Trigonal TaSn2S3Se3 from first principles

TaSn2S3Se3 was built from VSn2S3Se3 (P3m1; itself made from SnSe2 by substitution) by replacing V by Ta.

PBE+D3(BJ): plane-wave DFT (VASP), gave the structure

Computing times, on virtual CPUs of a shared server
Method | k-points | One run
PBE+D3(BJ) (VASP) | 11×11×2 | 1.7 min on 2 CPUs
r2SCAN (VASP) | 11×11×2 | 5.5 min on 2 CPUs
One run is the wall time to compute the 9-atom cell from scratch, at fixed geometry with those k-points, plus any analysis of its bands, orbitals and charges, which differs between methods.

The density of states is a broadened average over interpolated bands, and can be 20% or more from the value at the Fermi level itself. The formation energy's elemental references include the S8 molecule.

The crystal is trigonal (P3m1). Its primitive cell in POSCAR format:
TaSn2S3Se3
1.0
3.1406 1.8132 0
-3.1406 1.8132 0
0 0 17.7897
S Ta Se Sn
3 1 3 2
Direct
0.6667 0.3333 0.2482
0.6667 0.3333 0.5766
0.3333 0.6667 0.4162
0 0 0.0038
0.3333 0.6667 0.093
0.6667 0.3333 0.9145
0.3333 0.6667 0.7543
0 0 0.3324
0 0 0.6609

Property | PBE+D3(BJ)
Formation energy (eV/atom) | −0.560
Volume per atom (Å³) | 22.51
Density of states at E_F (states/eV per atom) | 0.24

It has no band gap in PBE+D3(BJ), and the states at the Fermi level are mainly Ta d.